Relaxed structures: Al2AsP

A uniaxial stress strained Al2AsP along [001]. Positive strain is tensile. The atoms and the rest of the lattice relaxed, so that the only stress is the imposed one.

Al2AsP (P-4m2), -3% uniaxial strain along [001], relaxed in LDA (Quantum ESPRESSO):
{"group": "P-4m2", "cell": {"a": 3.954, "c": 5.365}, "sites": [["Al", "2g", 0, 0.5, 0.241], ["As", "1c", 0.5, 0.5, 0.5], ["P", "1a", 0, 0, 0]]}

Al2AsP (P-4m2), -1.5% uniaxial strain along [001], relaxed in LDA (Quantum ESPRESSO):
{"group": "P-4m2", "cell": {"a": 3.933, "c": 5.447}, "sites": [["Al", "2g", 0, 0.5, 0.2412], ["As", "1c", 0.5, 0.5, 0.5], ["P", "1a", 0, 0, 0]]}

Al2AsP (P-4m2), +1.5% uniaxial strain along [001], relaxed in LDA (Quantum ESPRESSO):
{"group": "P-4m2", "cell": {"a": 3.894, "c": 5.613}, "sites": [["Al", "2g", 0, 0.5, 0.2416], ["As", "1c", 0.5, 0.5, 0.5], ["P", "1a", 0, 0, 0]]}

Al2AsP (P-4m2), +3% uniaxial strain along [001], relaxed in LDA (Quantum ESPRESSO):
{"group": "P-4m2", "cell": {"a": 3.875, "c": 5.696}, "sites": [["Al", "2g", 0, 0.5, 0.2417], ["As", "1c", 0.5, 0.5, 0.5], ["P", "1a", 0, 0, 0]]}

Al2AsP (P-4m2), +3% uniaxial strain along [001], other dimensions held, relaxed in LDA (Quantum ESPRESSO):
{"group": "P-4m2", "cell": {"a": 3.913, "c": 5.696}, "sites": [["Al", "2g", 0, 0.5, 0.2417], ["As", "1c", 0.5, 0.5, 0.5], ["P", "1a", 0, 0, 0]]}
